Relaxed structures: Cu14ZnGe

One point defect at a time was put into Cu14ZnGe: Cu vacancy (site 1 of 7); Cu vacancy (site 2 of 7). The perfect cell has 48 atoms. Its lattice was held, and the atoms relaxed.

Cu14ZnGe (Amm2), relaxed in r2SCAN:
{"group": "Amm2", "cell": {"a": 8.308, "b": 5.174, "c": 8.789}, "sites": [["Cu", "2a", 0, 0, 0.4905], ["Cu", "2a", 0, 0, 0.9899], ["Cu", "4c", 0.2454, 0, 0.3215], ["Cu", "4c", 0.2469, 0, 0.8219], ["Cu", "4d", 0, 0.2497, 0.7401], ["Cu", "4e", 0.5, 0.2494, 0.4012], ["Cu", "8f", 0.246, 0.2488, 0.0703], ["Ge", "2b", 0.5, 0, 0.6507], ["Zn", "2b", 0.5, 0, 0.1514]]}

Cu14ZnGe (Amm2), relaxed in PBEsol:
{"group": "Amm2", "cell": {"a": 8.269, "b": 5.151, "c": 8.767}, "sites": [["Cu", "2a", 0, 0, 0.0106], ["Cu", "2a", 0, 0, 0.5101], ["Cu", "4c", 0.246, 0, 0.6786], ["Cu", "4c", 0.2471, 0, 0.1783], ["Cu", "4d", 0, 0.2498, 0.2604], ["Cu", "4e", 0.5, 0.2495, 0.598], ["Cu", "8f", 0.2461, 0.2489, 0.9299], ["Ge", "2b", 0.5, 0, 0.3484], ["Zn", "2b", 0.5, 0, 0.8478]]}

A neutral Cu vacancy (site 1 of 7) in Cu14ZnGe (Amm2), 48-atom cell, relaxed in r2SCAN:
{"group": "Amm2", "cell": {"a": 8.308, "b": 15.521, "c": 8.789}, "sites": [["Cu", "2a", 0, 0, 0.4914], ["Cu", "4c", 0.2441, 0, 0.8234], ["Cu", "4c", 0.245, 0, 0.3207], ["Cu", "4d", 0, 0.0827, 0.7433], ["Cu", "4d", 0, 0.0828, 0.2389], ["Cu", "4d", 0, 0.1663, 0.4905], ["Cu", "4d", 0, 0.1669, 0.9912], ["Cu", "4d", 0, 0.25, 0.2406], ["Cu", "4e", 0.5, 0.083, 0.4005], ["Cu", "4e", 0.5, 0.0831, 0.9014], ["Cu", "4e", 0.5, 0.2498, 0.9006], ["Cu", "8f", 0.241, 0.0815, 0.0686], ["Cu", "8f", 0.245, 0.1662, 0.8221], ["Cu", "8f", 0.2457, 0.0836, 0.571], ["Cu", "8f", 0.2461, 0.2498, 0.5702], ["Cu", "8f", 0.2465, 0.1663, 0.3212], ["Ge", "2b", 0.5, 0, 0.6488], ["Ge", "4e", 0.5, 0.167, 0.1504], ["Zn", "2b", 0.5, 0, 0.1503], ["Zn", "4e", 0.5, 0.1665, 0.6514]]}

A neutral Cu vacancy (site 1 of 7) in Cu14ZnGe (Amm2), 48-atom cell, relaxed in PBEsol:
{"group": "Amm2", "cell": {"a": 8.269, "b": 15.452, "c": 8.767}, "sites": [["Cu", "2a", 0, 0, 0.4908], ["Cu", "4c", 0.244, 0, 0.8233], ["Cu", "4c", 0.2457, 0, 0.3206], ["Cu", "4d", 0, 0.0827, 0.2384], ["Cu", "4d", 0, 0.0827, 0.7427], ["Cu", "4d", 0, 0.1663, 0.4899], ["Cu", "4d", 0, 0.1668, 0.9905], ["Cu", "4d", 0, 0.25, 0.7401], ["Cu", "4e", 0.5, 0.083, 0.4015], ["Cu", "4e", 0.5, 0.0831, 0.9023], ["Cu", "4e", 0.5, 0.2499, 0.9014], ["Cu", "8f", 0.241, 0.0814, 0.0684], ["Cu", "8f", 0.2457, 0.1663, 0.822], ["Cu", "8f", 0.2458, 0.0836, 0.5708], ["Cu", "8f", 0.2462, 0.2499, 0.57], ["Cu", "8f", 0.2467, 0.1663, 0.321], ["Ge", "2b", 0.5, 0, 0.6502], ["Ge", "4e", 0.5, 0.1668, 0.1511], ["Zn", "2b", 0.5, 0, 0.1511], ["Zn", "4e", 0.5, 0.1666, 0.6522]]}

A neutral Cu vacancy (site 2 of 7) in Cu14ZnGe (Amm2), 48-atom cell, relaxed in r2SCAN:
{"group": "Amm2", "cell": {"a": 8.308, "b": 15.521, "c": 8.789}, "sites": [["Cu", "2a", 0, 0, 0.9903], ["Cu", "4c", 0.2424, 0, 0.3228], ["Cu", "4c", 0.2462, 0, 0.8212], ["Cu", "4d", 0, 0.0824, 0.7383], ["Cu", "4d", 0, 0.0831, 0.2423], ["Cu", "4d", 0, 0.1664, 0.9909], ["Cu", "4d", 0, 0.1667, 0.4904], ["Cu", "4d", 0, 0.2499, 0.2404], ["Cu", "4e", 0.5, 0.0827, 0.402], ["Cu", "4e", 0.5, 0.0834, 0.9017], ["Cu", "4e", 0.5, 0.2494, 0.9008], ["Cu", "8f", 0.2417, 0.0825, 0.5687], ["Cu", "8f", 0.2448, 0.1662, 0.8207], ["Cu", "8f", 0.2457, 0.0828, 0.0708], ["Cu", "8f", 0.246, 0.2494, 0.5699], ["Cu", "8f", 0.2465, 0.1662, 0.3222], ["Ge", "2b", 0.5, 0, 0.6509], ["Ge", "4e", 0.5, 0.167, 0.1513], ["Zn", "2b", 0.5, 0, 0.1515], ["Zn", "4e", 0.5, 0.1663, 0.6511]]}

A neutral Cu vacancy (site 2 of 7) in Cu14ZnGe (Amm2), 48-atom cell, relaxed in PBEsol:
{"group": "Amm2", "cell": {"a": 8.269, "b": 15.452, "c": 8.767}, "sites": [["Cu", "2a", 0, 0, 0.99], ["Cu", "4c", 0.2431, 0, 0.3227], ["Cu", "4c", 0.2464, 0, 0.8211], ["Cu", "4d", 0, 0.0825, 0.738], ["Cu", "4d", 0, 0.083, 0.2422], ["Cu", "4d", 0, 0.1664, 0.9904], ["Cu", "4d", 0, 0.1667, 0.4899], ["Cu", "4d", 0, 0.25, 0.24], ["Cu", "4e", 0.5, 0.0828, 0.4027], ["Cu", "4e", 0.5, 0.0833, 0.9023], ["Cu", "4e", 0.5, 0.2495, 0.9014], ["Cu", "8f", 0.2416, 0.0824, 0.5685], ["Cu", "8f", 0.2455, 0.1662, 0.8206], ["Cu", "8f", 0.2458, 0.0829, 0.0707], ["Cu", "8f", 0.246, 0.2494, 0.5698], ["Cu", "8f", 0.2468, 0.1663, 0.322], ["Ge", "2b", 0.5, 0, 0.6514], ["Ge", "4e", 0.5, 0.167, 0.1519], ["Zn", "2b", 0.5, 0, 0.1523], ["Zn", "4e", 0.5, 0.1663, 0.6516]]}
